Crystal record: In2Ga3Sb5 (R3m)

In2Ga3Sb5 was built from In2Al3Sb5 (R3m; itself made from AlSb by substitution) by replacing Al by Ga.

VASP relaxed the cell in PBEsol, with PBE PAW potentials (Ga_d, In_d, Sb), a 520 eV cutoff, Gaussian smearing of 0.1 eV. A copy was also relaxed with the machine-learned potential PET-OMat-S.

Computing times, on virtual CPUs of a shared Intel Xeon (Granite Rapids) server
Method | k-points | One run
PBEsol (VASP) | 8×8×8 | 4 min on 6 CPUs
PET-OMat-S | n/a | under 1 s on 1 CPU
One run is the wall time to compute the 10-atom cell from scratch, at fixed geometry with those k-points, plus any analysis of its bands, orbitals and charges, which differs between methods.

The crystal is trigonal (R3m). Its primitive cell in extended XYZ format, in Å:
10
Lattice="2.2197 3.8447 0 -2.2197 3.8447 0 0 -2.5631 18.1595" pbc="T T T"
Ga 0 2.563 14.445
Ga 0 0 10.966
Ga 0 2.563 3.626
In 0 5.126 18.14
In 0 5.126 7.322
Sb 0 2.563 17.091
Sb 0 0 13.621
Sb 0 5.126 10.138
Sb 0 2.563 6.272
Sb 0 0 2.797

In has 4 Sb at 2.77 to 2.82 Å; Ga has 4 Sb at 2.65 to 2.69 Å.

Property | PBEsol | PET-OMat-S
Formation energy (eV/atom) | −0.082 | −0.110
Volume per atom (Å³) | 31.00 | 32.68
Bulk modulus (GPa) | n/a | 40

It has no band gap in PBEsol.

At 0 K, PET-OMat-S finds no imaginary vibration in a supercell of 40 atoms.